Relaxed structures: Sn4GeTe5

Films of Sn4GeTe5 with (11-20) faces were cut to different thicknesses. Each has the bulk's composition, and bare surfaces. Indices refer to the conventional cell of the ordered crystal (R-3m). On the cubic axes of the simpler crystal in which Ge and Sn aren't told apart, (11-20) is of the type {110}. The in-plane lattice was held at the bulk's, and all atoms relaxed.

The (11-20) surface of Sn4GeTe5 (R-3m), 4.4 Å film, relaxed in PBEsol:
20
Lattice="18.1668 0.0048 0 -1.0601 7.5199 0 0 0 15.196" pbc="T T F"
Te 1.445 1.558 6.428
Te 15.661 5.967 6.428
Te 9.084 0.003 6.515
Te 12.383 2.995 6.508
Te 4.723 4.531 6.506
Sn 14.575 0.738 6.785
Sn 6.9 2.267 6.761
Sn 10.207 5.258 6.762
Sn 2.532 6.787 6.783
Ge -0.53 3.76 7.01
Ge 0 0 8.186
Sn 10.737 1.498 8.435
Sn 3.062 3.027 8.411
Sn 14.045 4.498 8.413
Sn 6.369 6.027 8.434
Te 5.253 0.77 8.688
Te 8.553 3.762 8.681
Te 11.853 6.754 8.69
Te 16.191 2.207 8.768
Te 0.916 5.317 8.768

The (11-20) surface of Sn4GeTe5 (R-3m), 6.6 Å film, relaxed in PBEsol (doubtful: the cells may differ in a second way, such as a distortion that only some of them made, so their differences needn't come from the stated change):
30
Lattice="18.1668 0.0048 0 -1.0601 7.5199 0 0 0 17.3898" pbc="T T F"
Sn 13.43 6.229 6.039
Te 12.355 3.432 6.438
Te 4.754 4.705 6.494
Te 8.82 0.046 6.592
Te 1.457 1.518 6.565
Sn 6.803 2.315 6.641
Te 16.19 5.6 6.555
Sn 10.237 5.372 6.69
Sn 2.211 6.653 6.799
Ge 17.616 3.402 7.483
Te 15.713 1.514 7.843
Sn 3.024 3.364 8.454
Te 5.057 0.872 8.568
Ge 0 0 8.695
Sn 10.753 1.427 8.694
Te 8.553 3.762 8.695
Sn 6.354 6.098 8.696
Te 12.05 6.653 8.822
Sn 14.083 4.161 8.935
Te 1.394 6.011 9.547
Ge -0.51 4.123 9.907
Sn 14.896 0.872 10.59
Sn 6.869 2.153 10.7
Sn 10.304 5.209 10.749
Te 0.917 1.924 10.835
Te 15.65 6.007 10.824
Te 8.286 7.479 10.798
Te 12.352 2.82 10.895
Te 4.751 4.092 10.952
Sn 3.676 1.296 11.35

The (11-20) surface of Sn4GeTe5 (R-3m), 8.8 Å film, relaxed in PBEsol:
40
Lattice="18.1668 0.0048 0 -1.0601 7.5199 0 0 0 19.5835" pbc="T T F"
Te 12.375 2.99 6.369
Te 4.735 4.532 6.369
Te 8.025 7.521 6.377
Te 1.41 1.514 6.461
Te 15.699 6.007 6.461
Sn 6.915 2.271 6.733
Sn 10.191 5.254 6.733
Sn 14.567 0.758 6.765
Sn 2.539 6.767 6.765
Ge -0.53 3.76 6.972
Ge 0 0 8.309
Sn 10.729 1.501 8.34
Sn 6.378 6.023 8.34
Sn 3.107 3.041 8.357
Sn 14 4.483 8.357
Te 5.274 0.769 8.704
Te 8.554 3.761 8.717
Te 11.834 6.754 8.704
Te 16.185 2.236 8.776
Te 0.923 5.287 8.776
Te 1.451 1.529 10.808
Te 15.654 5.998 10.807
Te 9.083 0.003 10.867
Te 12.363 2.996 10.879
Te 4.742 4.53 10.879
Sn 14.53 0.724 11.227
Sn 6.907 2.264 11.243
Sn 10.199 5.262 11.243
Sn 2.576 6.802 11.226
Ge -0.53 3.76 11.275
Ge 0 0 12.611
Sn 3.07 3.006 12.819
Sn 14.038 4.518 12.818
Sn 10.722 1.494 12.85
Sn 6.386 6.031 12.85
Te 16.226 2.251 13.123
Te 0.878 5.278 13.122
Te 5.262 0.775 13.215
Te 8.552 3.764 13.207
Te 11.842 6.753 13.215
